Relaxed structures: YHO2

In YHO2, a fraction x of the Y atoms was replaced by Au. Every composition used one cell of 8 atoms with 2 of these sites, and the atoms and the lattice relaxed.

AuHO2 (Pmn21), unstable to distortion according to a learned potential, relaxed in PBE (VASP):
{"group": "Pmn2_1", "cell": {"a": 3.593, "b": 4.463, "c": 5.175}, "sites": [["Au", "2a", 0, 0.7296, 0.9887], ["H", "2a", 0, 0.8005, 0.464], ["O", "2a", 0, 0.5118, 0.6366], ["O", "2a", 0, 0.9764, 0.3335]]}
